Relaxed structures: Hg4SSeTe2

A uniaxial stress strained Hg4SSeTe2 along [0001]. Positive strain is tensile. Indices refer to the conventional cell of the ordered crystal (P3m1). The atoms and the rest of the lattice relaxed, so that the only stress is the imposed one.

Hg4SSeTe2 (P3m1), +0.8% uniaxial strain along [0001], relaxed in r2SCAN (VASP):
{"group": "P3m1", "cell": {"a": 4.46, "c": 29.526}, "sites": [["Hg", "1a", 0, 0, 0.1407], ["Hg", "1a", 0, 0, 0.3724], ["Hg", "1a", 0, 0, 0.6172], ["Hg", "1a", 0, 0, 0.8729], ["Hg", "1c", "2/3", "1/3", 0.0071], ["Hg", "1c", "2/3", "1/3", 0.2516], ["Hg", "1c", "2/3", "1/3", 0.5065], ["Hg", "1c", "2/3", "1/3", 0.7379], ["S", "1a", 0, 0, 0.2275], ["S", "1c", "2/3", "1/3", 0.5937], ["Se", "1a", 0, 0, 0.7088], ["Se", "1c", "2/3", "1/3", 0.3428], ["Te", "1a", 0, 0, 0.4688], ["Te", "1a", 0, 0, 0.9687], ["Te", "1c", "2/3", "1/3", 0.1025], ["Te", "1c", "2/3", "1/3", 0.8349]]}

Hg4SSeTe2 (P3m1), +0.8% uniaxial strain along [0001], relaxed in PBE (Quantum ESPRESSO):
{"group": "P3m1", "cell": {"a": 4.515, "c": 29.907}, "sites": [["Hg", "1a", 0, 0, 0.141], ["Hg", "1a", 0, 0, 0.3723], ["Hg", "1a", 0, 0, 0.6172], ["Hg", "1a", 0, 0, 0.8727], ["Hg", "1c", "2/3", "1/3", 0.007], ["Hg", "1c", "2/3", "1/3", 0.2518], ["Hg", "1c", "2/3", "1/3", 0.5067], ["Hg", "1c", "2/3", "1/3", 0.7376], ["S", "1a", 0, 0, 0.2274], ["S", "1c", "2/3", "1/3", 0.5937], ["Se", "1a", 0, 0, 0.7088], ["Se", "1c", "2/3", "1/3", 0.3428], ["Te", "1a", 0, 0, 0.4688], ["Te", "1a", 0, 0, 0.9687], ["Te", "1c", "2/3", "1/3", 0.1025], ["Te", "1c", "2/3", "1/3", 0.8349]]}

Hg4SSeTe2 (P3m1), +1.6% uniaxial strain along [0001], relaxed in r2SCAN (VASP):
{"group": "P3m1", "cell": {"a": 4.449, "c": 29.76}, "sites": [["Hg", "1a", 0, 0, 0.1409], ["Hg", "1a", 0, 0, 0.3727], ["Hg", "1a", 0, 0, 0.6175], ["Hg", "1a", 0, 0, 0.8732], ["Hg", "1c", "2/3", "1/3", 0.0073], ["Hg", "1c", "2/3", "1/3", 0.2519], ["Hg", "1c", "2/3", "1/3", 0.5067], ["Hg", "1c", "2/3", "1/3", 0.7383], ["S", "1a", 0, 0, 0.2271], ["S", "1c", "2/3", "1/3", 0.5934], ["Se", "1a", 0, 0, 0.7086], ["Se", "1c", "2/3", "1/3", 0.3425], ["Te", "1a", 0, 0, 0.4685], ["Te", "1a", 0, 0, 0.9685], ["Te", "1c", "2/3", "1/3", 0.1022], ["Te", "1c", "2/3", "1/3", 0.8347]]}

Hg4SSeTe2 (P3m1), +1.6% uniaxial strain along [0001], relaxed in PBE (Quantum ESPRESSO):
{"group": "P3m1", "cell": {"a": 4.505, "c": 30.145}, "sites": [["Hg", "1a", 0, 0, 0.1413], ["Hg", "1a", 0, 0, 0.3725], ["Hg", "1a", 0, 0, 0.6174], ["Hg", "1a", 0, 0, 0.873], ["Hg", "1c", "2/3", "1/3", 0.0073], ["Hg", "1c", "2/3", "1/3", 0.2519], ["Hg", "1c", "2/3", "1/3", 0.5069], ["Hg", "1c", "2/3", "1/3", 0.7379], ["S", "1a", 0, 0, 0.227], ["S", "1c", "2/3", "1/3", 0.5934], ["Se", "1a", 0, 0, 0.7087], ["Se", "1c", "2/3", "1/3", 0.3425], ["Te", "1a", 0, 0, 0.4686], ["Te", "1a", 0, 0, 0.9685], ["Te", "1c", "2/3", "1/3", 0.1023], ["Te", "1c", "2/3", "1/3", 0.8347]]}

Hg4SSeTe2 (P3m1), +2.4% uniaxial strain along [0001], relaxed in r2SCAN (VASP):
{"group": "P3m1", "cell": {"a": 4.438, "c": 29.995}, "sites": [["Hg", "1a", 0, 0, 0.141], ["Hg", "1a", 0, 0, 0.373], ["Hg", "1a", 0, 0, 0.6178], ["Hg", "1a", 0, 0, 0.8735], ["Hg", "1c", "2/3", "1/3", 0.0075], ["Hg", "1c", "2/3", "1/3", 0.2521], ["Hg", "1c", "2/3", "1/3", 0.507], ["Hg", "1c", "2/3", "1/3", 0.7387], ["S", "1a", 0, 0, 0.2267], ["S", "1c", "2/3", "1/3", 0.593], ["Se", "1a", 0, 0, 0.7084], ["Se", "1c", "2/3", "1/3", 0.3422], ["Te", "1a", 0, 0, 0.4683], ["Te", "1a", 0, 0, 0.9683], ["Te", "1c", "2/3", "1/3", 0.1019], ["Te", "1c", "2/3", "1/3", 0.8346]]}

Hg4SSeTe2 (P3m1), +2.4% uniaxial strain along [0001], relaxed in PBE (Quantum ESPRESSO):
{"group": "P3m1", "cell": {"a": 4.494, "c": 30.382}, "sites": [["Hg", "1a", 0, 0, 0.1416], ["Hg", "1a", 0, 0, 0.3727], ["Hg", "1a", 0, 0, 0.6176], ["Hg", "1a", 0, 0, 0.8733], ["Hg", "1c", "2/3", "1/3", 0.0076], ["Hg", "1c", "2/3", "1/3", 0.2521], ["Hg", "1c", "2/3", "1/3", 0.5072], ["Hg", "1c", "2/3", "1/3", 0.738], ["S", "1a", 0, 0, 0.2268], ["S", "1c", "2/3", "1/3", 0.5932], ["Se", "1a", 0, 0, 0.7084], ["Se", "1c", "2/3", "1/3", 0.3422], ["Te", "1a", 0, 0, 0.4684], ["Te", "1a", 0, 0, 0.9683], ["Te", "1c", "2/3", "1/3", 0.102], ["Te", "1c", "2/3", "1/3", 0.8345]]}

Hg4SSeTe2 (P3m1), +2.4% uniaxial strain along [0001], other dimensions held, relaxed in r2SCAN (VASP):
{"group": "P3m1", "cell": {"a": 4.47, "c": 29.995}, "sites": [["Hg", "1a", 0, 0, 0.1407], ["Hg", "1a", 0, 0, 0.3728], ["Hg", "1a", 0, 0, 0.6177], ["Hg", "1a", 0, 0, 0.8733], ["Hg", "1c", "2/3", "1/3", 0.0073], ["Hg", "1c", "2/3", "1/3", 0.252], ["Hg", "1c", "2/3", "1/3", 0.5067], ["Hg", "1c", "2/3", "1/3", 0.7385], ["S", "1a", 0, 0, 0.2267], ["S", "1c", "2/3", "1/3", 0.5931], ["Se", "1a", 0, 0, 0.7086], ["Se", "1c", "2/3", "1/3", 0.3424], ["Te", "1a", 0, 0, 0.4685], ["Te", "1a", 0, 0, 0.9686], ["Te", "1c", "2/3", "1/3", 0.1021], ["Te", "1c", "2/3", "1/3", 0.8349]]}

Hg4SSeTe2 (P3m1), +2.4% uniaxial strain along [0001], other dimensions held, relaxed in PBE (Quantum ESPRESSO):
{"group": "P3m1", "cell": {"a": 4.526, "c": 30.382}, "sites": [["Hg", "1a", 0, 0, 0.1412], ["Hg", "1a", 0, 0, 0.3726], ["Hg", "1a", 0, 0, 0.6176], ["Hg", "1a", 0, 0, 0.8731], ["Hg", "1c", "2/3", "1/3", 0.0073], ["Hg", "1c", "2/3", "1/3", 0.2521], ["Hg", "1c", "2/3", "1/3", 0.5069], ["Hg", "1c", "2/3", "1/3", 0.738], ["S", "1a", 0, 0, 0.2267], ["S", "1c", "2/3", "1/3", 0.5932], ["Se", "1a", 0, 0, 0.7087], ["Se", "1c", "2/3", "1/3", 0.3424], ["Te", "1a", 0, 0, 0.4686], ["Te", "1a", 0, 0, 0.9686], ["Te", "1c", "2/3", "1/3", 0.1022], ["Te", "1c", "2/3", "1/3", 0.8349]]}
